Orthorhombic Ge4SSe3 from first principles

The starting structure is that of GeSe (Fm-3m), with 1/4 of the Se replaced by S in one ordered arrangement.

Structure relaxed by r2SCAN in the program VASP. Also run on that structure: TASK (GPAW). Relaxed separately: PBEsol (GPAW) and the machine-learned potential PET-OMat-S.

Computing times, on virtual CPUs of a shared Intel Xeon server
Method | k-points | One run
r2SCAN (VASP) | 4×4×7 | not given
r2SCAN (GPAW) | 4×4×7 | 2.4 min on 2 CPUs
PBEsol (GPAW) | 4×4×7 | 61 s on 2 CPUs
TASK (GPAW) | 4×4×7 | 63 s on 2 CPUs
PET-OMat-S | n/a | under 1 s on 1 CPU
One run is the wall time to compute the 8-atom cell from scratch, at fixed geometry with those k-points, plus any analysis of its bands, orbitals and charges, which differs between methods.

A machine-learned potential finds that this structure, once disturbed, distorts and gains at least 22 meV per atom. The formation energy's elemental references include the S8 molecule.

The crystal is orthorhombic (Cmmm). Its primitive cell in extended XYZ format, in Å:
8
Lattice="3.9361 -5.5602 0 3.9361 5.5602 0 0 0 3.9317" pbc="T T T"
S 3.936 0 1.966
Ge 5.847 0 0
Ge 3.936 -2.746 1.966
Ge 2.025 0 0
Ge 3.936 2.746 1.966
Se 1.968 -2.78 0
Se 1.968 2.78 0
Se 0 0 1.966

At 0 K, PET-OMat-S finds it unstable, with imaginary vibration at the zone centre (down to 120i cm⁻¹).

Property | r2SCAN | PBEsol | PET-OMat-S | TASK
Band gap (eV) | 0.00 | 0.00 | n/a | 0.17
Formation energy (eV/atom) | −0.134 | −0.257 | −0.197 | n/a
Volume per atom (Å³) | 21.51 | 20.82 | 22.09 | n/a
Bulk modulus (GPa) | n/a | n/a | 54 | n/a

It has no band gap in r2SCAN.